Relaxed structures: Mg4SSeTe2

Biaxial strain was applied to Mg4SSeTe2 in the (001) plane. Positive strain is tensile. The atoms and the rest of the lattice relaxed, so that the only stress is the imposed one.

Mg4SSeTe2 (P-42m), relaxed in LDA (GPAW):
{"group": "P-42m", "cell": {"a": 6.063, "c": 6.002}, "sites": [["Mg", "4n", 0.2569, 0.2569, 0.221], ["S", "1d", 0.5, 0.5, 0], ["Se", "1a", 0, 0, 0], ["Te", "2f", 0, 0.5, 0.5]]}

Mg4SSeTe2 (P-42m), relaxed in SCAN (VASP):
{"group": "P-42m", "cell": {"a": 6.125, "c": 6.087}, "sites": [["Mg", "4n", 0.2569, 0.2569, 0.221], ["S", "1d", 0.5, 0.5, 0], ["Se", "1a", 0, 0, 0], ["Te", "2f", 0, 0.5, 0.5]]}

Mg4SSeTe2 (P-42m), -1% biaxial strain in the (001) plane, relaxed in PBEsol (VASP):
{"group": "P-42m", "cell": {"a": 6.069, "c": 6.16}, "sites": [["Mg", "4n", 0.2572, 0.2572, 0.2215], ["S", "1d", 0.5, 0.5, 0], ["Se", "1a", 0, 0, 0], ["Te", "2f", 0, 0.5, 0.5]]}

Mg4SSeTe2 (P-42m), -1% biaxial strain in the (001) plane, relaxed in LDA (GPAW):
{"group": "P-42m", "cell": {"a": 6.003, "c": 6.09}, "sites": [["Mg", "4n", 0.257, 0.257, 0.2218], ["S", "1d", 0.5, 0.5, 0], ["Se", "1a", 0, 0, 0], ["Te", "2f", 0, 0.5, 0.5]]}

Mg4SSeTe2 (P-42m), -1% biaxial strain in the (001) plane, relaxed in SCAN (VASP):
{"group": "P-42m", "cell": {"a": 6.065, "c": 6.169}, "sites": [["Mg", "4n", 0.257, 0.257, 0.2217], ["S", "1d", 0.5, 0.5, 0], ["Se", "1a", 0, 0, 0], ["Te", "2f", 0, 0.5, 0.5]]}

Mg4SSeTe2 (P-42m), -0.5% biaxial strain in the (001) plane, relaxed in PBEsol (VASP):
{"group": "P-42m", "cell": {"a": 6.099, "c": 6.116}, "sites": [["Mg", "4n", 0.2571, 0.2571, 0.2211], ["S", "1d", 0.5, 0.5, 0], ["Se", "1a", 0, 0, 0], ["Te", "2f", 0, 0.5, 0.5]]}

Mg4SSeTe2 (P-42m), -0.5% biaxial strain in the (001) plane, relaxed in LDA (GPAW):
{"group": "P-42m", "cell": {"a": 6.033, "c": 6.046}, "sites": [["Mg", "4n", 0.2569, 0.2569, 0.2214], ["S", "1d", 0.5, 0.5, 0], ["Se", "1a", 0, 0, 0], ["Te", "2f", 0, 0.5, 0.5]]}

Mg4SSeTe2 (P-42m), -0.5% biaxial strain in the (001) plane, relaxed in SCAN (VASP):
{"group": "P-42m", "cell": {"a": 6.095, "c": 6.125}, "sites": [["Mg", "4n", 0.2569, 0.2569, 0.2213], ["S", "1d", 0.5, 0.5, 0], ["Se", "1a", 0, 0, 0], ["Te", "2f", 0, 0.5, 0.5]]}

Mg4SSeTe2 (P-42m), +0.5% biaxial strain in the (001) plane, relaxed in PBEsol (VASP):
{"group": "P-42m", "cell": {"a": 6.161, "c": 6.025}, "sites": [["Mg", "4n", 0.257, 0.257, 0.2203], ["S", "1d", 0.5, 0.5, 0], ["Se", "1a", 0, 0, 0], ["Te", "2f", 0, 0.5, 0.5]]}

Mg4SSeTe2 (P-42m), +0.5% biaxial strain in the (001) plane, relaxed in LDA (GPAW):
{"group": "P-42m", "cell": {"a": 6.094, "c": 5.955}, "sites": [["Mg", "4n", 0.2568, 0.2568, 0.2206], ["S", "1d", 0.5, 0.5, 0], ["Se", "1a", 0, 0, 0], ["Te", "2f", 0, 0.5, 0.5]]}

Mg4SSeTe2 (P-42m), +0.5% biaxial strain in the (001) plane, relaxed in SCAN (VASP):
{"group": "P-42m", "cell": {"a": 6.157, "c": 6.044}, "sites": [["Mg", "4n", 0.2569, 0.2569, 0.2206], ["S", "1d", 0.5, 0.5, 0], ["Se", "1a", 0, 0, 0], ["Te", "2f", 0, 0.5, 0.5]]}

Mg4SSeTe2 (P-42m), +1% biaxial strain in the (001) plane, relaxed in PBEsol (VASP):
{"group": "P-42m", "cell": {"a": 6.191, "c": 5.978}, "sites": [["Mg", "4n", 0.2569, 0.2569, 0.2198], ["S", "1d", 0.5, 0.5, 0], ["Se", "1a", 0, 0, 0], ["Te", "2f", 0, 0.5, 0.5]]}

Mg4SSeTe2 (P-42m), +1% biaxial strain in the (001) plane, relaxed in LDA (GPAW):
{"group": "P-42m", "cell": {"a": 6.124, "c": 5.909}, "sites": [["Mg", "4n", 0.2568, 0.2568, 0.2201], ["S", "1d", 0.5, 0.5, 0], ["Se", "1a", 0, 0, 0], ["Te", "2f", 0, 0.5, 0.5]]}

Mg4SSeTe2 (P-42m), +1% biaxial strain in the (001) plane, relaxed in SCAN (VASP):
{"group": "P-42m", "cell": {"a": 6.187, "c": 6.0}, "sites": [["Mg", "4n", 0.2568, 0.2568, 0.2202], ["S", "1d", 0.5, 0.5, 0], ["Se", "1a", 0, 0, 0], ["Te", "2f", 0, 0.5, 0.5]]}

Mg4SSeTe2 (P-42m), +1% biaxial strain in the (001) plane, other dimensions held, relaxed in PBEsol (VASP):
{"group": "P-42m", "cell": {"a": 6.191, "c": 6.071}, "sites": [["Mg", "4n", 0.257, 0.257, 0.2207], ["S", "1d", 0.5, 0.5, 0], ["Se", "1a", 0, 0, 0], ["Te", "2f", 0, 0.5, 0.5]]}

Mg4SSeTe2 (P-42m), +1% biaxial strain in the (001) plane, other dimensions held, relaxed in LDA (GPAW):
{"group": "P-42m", "cell": {"a": 6.124, "c": 6.001}, "sites": [["Mg", "4n", 0.2568, 0.2568, 0.221], ["S", "1d", 0.5, 0.5, 0], ["Se", "1a", 0, 0, 0], ["Te", "2f", 0, 0.5, 0.5]]}

Mg4SSeTe2 (P-42m), +1% biaxial strain in the (001) plane, other dimensions held, relaxed in SCAN (VASP):
{"group": "P-42m", "cell": {"a": 6.187, "c": 6.084}, "sites": [["Mg", "4n", 0.2568, 0.2568, 0.2209], ["S", "1d", 0.5, 0.5, 0], ["Se", "1a", 0, 0, 0], ["Te", "2f", 0, 0.5, 0.5]]}
